Relaxed structures: YP5

A uniaxial stress strained YP5 along [100]. Positive strain is tensile. The atoms and the rest of the lattice relaxed, so that the only stress is the imposed one.

YP5 (P21/m), relaxed in HSE06 (VASP):
{"group": "P2_1/m", "cell": {"a": 4.944, "b": 9.372, "c": 5.335, "beta": 102.04}, "sites": [["P", "2e", 0.2806, 0.75, 0.892], ["P", "4f", 0.2879, 0.0283, 0.4046], ["P", "4f", 0.3855, 0.092, 0.046], ["Y", "2e", 0.0026, 0.75, 0.347]]}

YP5 (P21/m), relaxed in PBEsol (VASP):
{"group": "P2_1/m", "cell": {"a": 4.855, "b": 9.347, "c": 5.297, "beta": 102.91}, "sites": [["P", "2e", 0.2696, 0.75, 0.8961], ["P", "4f", 0.2817, 0.0304, 0.4043], ["P", "4f", 0.3813, 0.093, 0.0412], ["Y", "2e", 0.0083, 0.75, 0.3493]]}

YP5 (P21/m), +1% uniaxial strain along [100], relaxed in HSE06 (VASP):
{"group": "P2_1/m", "cell": {"a": 4.994, "b": 9.356, "c": 5.326, "beta": 102.01}, "sites": [["P", "2e", 0.2825, 0.75, 0.8919], ["P", "4f", 0.2895, 0.028, 0.4051], ["P", "4f", 0.3862, 0.0921, 0.0459], ["Y", "2e", 0.002, 0.75, 0.3467]]}

YP5 (P21/m), +1% uniaxial strain along [100], relaxed in PBEsol (VASP):
{"group": "P2_1/m", "cell": {"a": 4.903, "b": 9.329, "c": 5.287, "beta": 102.8}, "sites": [["P", "2e", 0.2717, 0.75, 0.8959], ["P", "4f", 0.2834, 0.03, 0.4051], ["P", "4f", 0.3821, 0.0931, 0.0414], ["Y", "2e", 0.0071, 0.75, 0.3488]]}

YP5 (P21/m), +1% uniaxial strain along [100], relaxed in r2SCAN (VASP):
{"group": "P2_1/m", "cell": {"a": 5.016, "b": 9.388, "c": 5.352, "beta": 102.19}, "sites": [["P", "2e", 0.2837, 0.75, 0.8935], ["P", "4f", 0.2903, 0.0283, 0.4037], ["P", "4f", 0.386, 0.0919, 0.046], ["Y", "2e", 0.0021, 0.75, 0.3471]]}

YP5 (P21/m), +2% uniaxial strain along [100], relaxed in HSE06 (VASP):
{"group": "P2_1/m", "cell": {"a": 5.043, "b": 9.34, "c": 5.317, "beta": 102.01}, "sites": [["P", "2e", 0.2844, 0.75, 0.8918], ["P", "4f", 0.2911, 0.0278, 0.4056], ["P", "4f", 0.387, 0.0922, 0.0459], ["Y", "2e", 0.0015, 0.75, 0.3465]]}

YP5 (P21/m), +2% uniaxial strain along [100], relaxed in PBEsol (VASP):
{"group": "P2_1/m", "cell": {"a": 4.952, "b": 9.311, "c": 5.277, "beta": 102.72}, "sites": [["P", "2e", 0.2735, 0.75, 0.8957], ["P", "4f", 0.2852, 0.0296, 0.4058], ["P", "4f", 0.383, 0.0932, 0.0415], ["Y", "2e", 0.0061, 0.75, 0.3483]]}

YP5 (P21/m), +2% uniaxial strain along [100], relaxed in r2SCAN (VASP):
{"group": "P2_1/m", "cell": {"a": 5.066, "b": 9.372, "c": 5.343, "beta": 102.19}, "sites": [["P", "2e", 0.2855, 0.75, 0.8933], ["P", "4f", 0.2919, 0.0281, 0.4042], ["P", "4f", 0.3868, 0.092, 0.046], ["Y", "2e", 0.0016, 0.75, 0.3469]]}

YP5 (P21/m), +3% uniaxial strain along [100], relaxed in HSE06 (VASP):
{"group": "P2_1/m", "cell": {"a": 5.092, "b": 9.326, "c": 5.31, "beta": 102.02}, "sites": [["P", "2e", 0.2862, 0.75, 0.8917], ["P", "4f", 0.2927, 0.0276, 0.4059], ["P", "4f", 0.3878, 0.0923, 0.0458], ["Y", "2e", 0.0011, 0.75, 0.3464]]}

YP5 (P21/m), +3% uniaxial strain along [100], relaxed in PBEsol (VASP):
{"group": "P2_1/m", "cell": {"a": 5.0, "b": 9.294, "c": 5.268, "beta": 102.66}, "sites": [["P", "2e", 0.2755, 0.75, 0.8956], ["P", "4f", 0.2868, 0.0293, 0.4064], ["P", "4f", 0.3839, 0.0934, 0.0415], ["Y", "2e", 0.0052, 0.75, 0.3479]]}

YP5 (P21/m), +3% uniaxial strain along [100], relaxed in r2SCAN (VASP):
{"group": "P2_1/m", "cell": {"a": 5.115, "b": 9.356, "c": 5.335, "beta": 102.22}, "sites": [["P", "2e", 0.2872, 0.75, 0.8932], ["P", "4f", 0.2934, 0.0279, 0.4044], ["P", "4f", 0.3875, 0.0921, 0.0459], ["Y", "2e", 0.0011, 0.75, 0.3467]]}

YP5 (P21/m), +3% uniaxial strain along [100], other dimensions held, relaxed in HSE06 (VASP):
{"group": "P2_1/m", "cell": {"a": 5.092, "b": 9.371, "c": 5.342, "beta": 102.42}, "sites": [["P", "2e", 0.2868, 0.75, 0.8913], ["P", "4f", 0.2924, 0.0275, 0.4042], ["P", "4f", 0.3877, 0.092, 0.0461], ["Y", "2e", 0.0011, 0.75, 0.3468]]}

YP5 (P21/m), +3% uniaxial strain along [100], other dimensions held, relaxed in PBEsol (VASP):
{"group": "P2_1/m", "cell": {"a": 5.0, "b": 9.347, "c": 5.305, "beta": 103.28}, "sites": [["P", "2e", 0.2761, 0.75, 0.896], ["P", "4f", 0.2863, 0.0295, 0.404], ["P", "4f", 0.3837, 0.093, 0.0416], ["Y", "2e", 0.0054, 0.75, 0.3486]]}

YP5 (P21/m), +3% uniaxial strain along [100], other dimensions held, relaxed in r2SCAN (VASP):
{"group": "P2_1/m", "cell": {"a": 5.115, "b": 9.405, "c": 5.369, "beta": 102.59}, "sites": [["P", "2e", 0.288, 0.75, 0.8928], ["P", "4f", 0.2931, 0.0278, 0.4028], ["P", "4f", 0.3874, 0.0918, 0.0462], ["Y", "2e", 0.001, 0.75, 0.347]]}
